Ta3NbCo4P4 (Pm)

This crystal was built from TaCoP (Pnma) by replacing 25% of the Ta by Nb in an ordered pattern.

How was it computed?
Structure relaxed by r2SCAN in the program VASP. Relaxed separately: PBEsol (VASP), the machine-learned potential SevenNet-l3i5 and SOGGA11 (VASP).

Computing times, on virtual CPUs of a shared Intel Xeon server
Method | k-points | One run
r2SCAN (VASP) | 6×9×5 | not given
PBEsol (VASP) | 6×9×5 | not given
SOGGA11 (VASP) | 6×9×5 | not given
SevenNet-l3i5 | n/a | 1.1 s on 1 CPU
PBEsol+DMFT (w2dynamics) | 10×6×6 | 22 min on 16 CPUs
One run is the wall time to compute the 12-atom cell from scratch, at fixed geometry with those k-points, plus any analysis of its bands, orbitals and charges, which differs between methods. DMFT's k-points and times are for primitive cells, which can have fewer atoms, and one run covers its bands and all the iterations of its loop.

The properties listed below are for a state with no moment on Co. The formation energy's elemental references include orthorhombic P. SOGGA11 is a GGA of the Minnesota family, which keeps the gradient expansion to second order and was otherwise fitted to molecules. The density of states is a broadened average over interpolated bands, and can be 20% or more from the value at the Fermi level itself.

Where are the atoms?
The crystal is monoclinic (Pm). Its primitive cell in extended XYZ format, in Å:
12
Lattice="6.0879 0 0.0025 0 3.5703 0 0.0028 0 6.9042" pbc="T T T"
P 4.744 0.893 2.626
P 1.343 2.678 4.285
P 4.384 2.678 6.071
P 1.706 0.893 0.828
Co 3.951 0.893 0.453
Co 2.141 2.678 6.481
Co 5.204 2.678 3.881
Co 0.891 0.893 3.006
Nb 3.198 0.893 4.639
Ta 2.891 2.678 2.266
Ta 5.937 2.678 1.189
Ta 0.153 0.893 5.715

What is known of its stability?
At 0 K, SevenNet-l3i5 finds no imaginary vibration in a supercell of 24 atoms.

What does the calculation predict?
Property | Method and value
Formation energy (eV/atom) | r2SCAN gives −0.819, PBEsol gives −0.958, SevenNet-l3i5 gives −0.872, SOGGA11 gives −0.841
Volume per atom (Å³) | r2SCAN gives 12.51, PBEsol gives 12.37, SevenNet-l3i5 gives 12.80, SOGGA11 gives 13.18
Bulk modulus (GPa) | SevenNet-l3i5 gives 242
Density of states within 0.4 eV of E_F (states/eV per atom) | r2SCAN gives 0.65, PBEsol gives 0.68, SOGGA11 gives 0.72

It has no band gap in r2SCAN, and the states at the Fermi level are mainly Co d and Ta d. Dynamical mean-field theory (PBEsol+DMFT in w2dynamics; U = 7.3 eV and J = 0.88 eV on Co d; U = 3 eV and J = 0.48 eV on Nb d; a static U of 2 eV on P p) describes the paramagnet at 600 K. Such results depend on U and J, and some true Mott insulators stay metals. The paramagnet is a Fermi liquid. It has a mass enhancement of 1.2 and no large unscreened d moment.